Relaxed structures: TiTa3B4

In TiTa3B4, every Ti atom was replaced by Sc, V, Mn or Nb. Each began in the structure of TiTa3B4, and the atoms and the lattice relaxed within its symmetry.

TiTa3B4 (Pmm2), relaxed in vdW-DF3-opt2 (Quantum ESPRESSO):
{"group": "Pmm2", "cell": {"a": 3.121, "b": 3.265, "c": 8.641}, "sites": [["B", "1a", 0, 0, 0.7071], ["B", "1b", 0, 0.5, 0.2], ["B", "1c", 0.5, 0, 0.5872], ["B", "1d", 0.5, 0.5, 0.0834], ["Ta", "1b", 0, 0.5, 0.4993], ["Ta", "1c", 0.5, 0, 0.2881], ["Ta", "1d", 0.5, 0.5, 0.7948], ["Ti", "1a", 0, 0, 0.9998]]}

ScTa3B4 (Pmm2), relaxed in PBEsol (VASP):
{"group": "Pmm2", "cell": {"a": 3.13, "b": 3.317, "c": 8.826}, "sites": [["B", "1a", 0, 0, 0.7015], ["B", "1b", 0, 0.5, 0.2092], ["B", "1c", 0.5, 0, 0.5827], ["B", "1d", 0.5, 0.5, 0.0981], ["Sc", "1a", 0, 0, 0.9961], ["Ta", "1b", 0, 0.5, 0.4986], ["Ta", "1c", 0.5, 0, 0.2913], ["Ta", "1d", 0.5, 0.5, 0.7823]]}

VTa3B4 (Pmm2), relaxed in PBEsol (VASP):
{"group": "Pmm2", "cell": {"a": 3.098, "b": 3.22, "c": 8.511}, "sites": [["B", "1a", 0, 0, 0.7102], ["B", "1b", 0, 0.5, 0.196], ["B", "1c", 0.5, 0, 0.5891], ["B", "1d", 0.5, 0.5, 0.0786], ["Ta", "1b", 0, 0.5, 0.4998], ["Ta", "1c", 0.5, 0, 0.2855], ["Ta", "1d", 0.5, 0.5, 0.799], ["V", "1a", 0, 0, 0.0014]]}

MnTa3B4 (Pmm2), spin-polarized, relaxed in PBEsol (VASP):
{"group": "Pmm2", "cell": {"a": 3.09, "b": 3.228, "c": 8.401}, "sites": [["B", "1a", 0, 0, 0.7131], ["B", "1b", 0, 0.5, 0.192], ["B", "1c", 0.5, 0, 0.5903], ["B", "1d", 0.5, 0.5, 0.0765], ["Mn", "1a", 0, 0, 0.0042], ["Ta", "1b", 0, 0.5, 0.4999], ["Ta", "1c", 0.5, 0, 0.2825], ["Ta", "1d", 0.5, 0.5, 0.8013]]}

NbTa3B4 (Pmm2), relaxed in PBEsol (VASP):
{"group": "Pmm2", "cell": {"a": 3.147, "b": 3.27, "c": 8.662}, "sites": [["B", "1a", 0, 0, 0.7046], ["B", "1b", 0, 0.5, 0.2048], ["B", "1c", 0.5, 0, 0.5847], ["B", "1d", 0.5, 0.5, 0.0858], ["Nb", "1a", 0, 0, 0.9995], ["Ta", "1b", 0, 0.5, 0.4993], ["Ta", "1c", 0.5, 0, 0.2904], ["Ta", "1d", 0.5, 0.5, 0.7906]]}

NbTa3B4 (Pmm2), relaxed in vdW-DF3-opt2 (Quantum ESPRESSO):
{"group": "Pmm2", "cell": {"a": 3.153, "b": 3.283, "c": 8.689}, "sites": [["B", "1a", 0, 0, 0.7044], ["B", "1b", 0, 0.5, 0.2049], ["B", "1c", 0.5, 0, 0.5846], ["B", "1d", 0.5, 0.5, 0.0861], ["Nb", "1a", 0, 0, 0.9993], ["Ta", "1b", 0, 0.5, 0.4991], ["Ta", "1c", 0.5, 0, 0.2906], ["Ta", "1d", 0.5, 0.5, 0.7906]]}

MnTa3B4 (Pmm2), held on the lattice of TiTa3B4, spin-polarized, relaxed in r2SCAN (VASP):
{"group": "Pmm2", "cell": {"a": 3.127, "b": 3.27, "c": 8.663}, "sites": [["B", "1a", 0, 0, 0.707], ["B", "1b", 0, 0.5, 0.1955], ["B", "1c", 0.5, 0, 0.5909], ["B", "1d", 0.5, 0.5, 0.0789], ["Mn", "1a", 0, 0, 0.0056], ["Ta", "1b", 0, 0.5, 0.4999], ["Ta", "1c", 0.5, 0, 0.283], ["Ta", "1d", 0.5, 0.5, 0.7988]]}

MnTa3B4 (Pmm2), held on the lattice of TiTa3B4, spin-polarized, relaxed in PBEsol (VASP):
{"group": "Pmm2", "cell": {"a": 3.116, "b": 3.253, "c": 8.616}, "sites": [["B", "1a", 0, 0, 0.7095], ["B", "1b", 0, 0.5, 0.192], ["B", "1c", 0.5, 0, 0.592], ["B", "1d", 0.5, 0.5, 0.077], ["Mn", "1a", 0, 0, 0.0063], ["Ta", "1b", 0, 0.5, 0.5001], ["Ta", "1c", 0.5, 0, 0.282], ["Ta", "1d", 0.5, 0.5, 0.8009]]}
